Relaxed structures: BaCdF4

In BaCdF4, every Cd atom was replaced by Ca, Zn or Hg. Each began in the structure of BaCdF4, and the atoms and the lattice relaxed within its symmetry.

BaCdF4 (R-3m), unstable to distortion according to a learned potential, relaxed in PBEsol (VASP):
{"group": "R-3m", "cell": {"a": 4.135, "c": 19.747}, "sites": [["Ba", "3a", 0, 0, 0], ["Cd", "3b", 0, 0, 0.5], ["F", "6c", 0, 0, 0.1347], ["F", "6c", 0, 0, 0.3852]]}

BaZnF4 (R-3m), unstable to distortion according to a learned potential, relaxed in PBEsol (VASP):
{"group": "R-3m", "cell": {"a": 4.143, "c": 18.063}, "sites": [["Ba", "3a", 0, 0, 0], ["F", "6c", 0, 0, 0.143], ["F", "6c", 0, 0, 0.3911], ["Zn", "3b", 0, 0, 0.5]]}
